Relaxed structures: NbWS2Se2

A uniaxial stress strained NbWS2Se2 along [11-20]. Positive strain is tensile. Indices refer to the conventional cell of the ordered crystal (P-6m2). The atoms and the rest of the lattice relaxed, so that the only stress is the imposed one.

NbWS2Se2 (P-6m2), -1.5% uniaxial strain along [11-20], relaxed in PBE+D3(BJ) (GPAW):
{"group": "Amm2", "cell": {"a": 12.419, "b": 3.224, "c": 5.693}, "sites": [["Nb", "2a", 0, 0, 0.6673], ["S", "4c", 0.376, 0, 0.6645], ["Se", "4c", 0.1404, 0, 0.3357], ["W", "2b", 0.5, 0, 0.3323]]}

NbWS2Se2 (P-6m2), +1.5% uniaxial strain along [11-20], relaxed in PBE+D3(BJ) (GPAW):
{"group": "Amm2", "cell": {"a": 12.368, "b": 3.322, "c": 5.643}, "sites": [["Nb", "2a", 0, 0, 0.3336], ["S", "4c", 0.3764, 0, 0.3316], ["Se", "4c", 0.1398, 0, 0.6686], ["W", "2b", 0.5, 0, 0.6661]]}

NbWS2Se2 (P-6m2), +3% uniaxial strain along [11-20], relaxed in PBE+D3(BJ) (GPAW):
{"group": "Amm2", "cell": {"a": 12.348, "b": 3.371, "c": 5.617}, "sites": [["Nb", "2a", 0, 0, 0.3344], ["S", "4c", 0.3767, 0, 0.3292], ["Se", "4c", 0.1395, 0, 0.6712], ["W", "2b", 0.5, 0, 0.6648]]}

NbWS2Se2 (P-6m2), +3% uniaxial strain along [11-20], other dimensions held, relaxed in PBE+D3(BJ) (GPAW):
{"group": "Amm2", "cell": {"a": 12.371, "b": 3.371, "c": 5.669}, "sites": [["Nb", "2a", 0, 0, 0.3333], ["S", "4c", 0.3772, 0, 0.3311], ["Se", "4c", 0.1388, 0, 0.6693], ["W", "2b", 0.5, 0, 0.666]]}
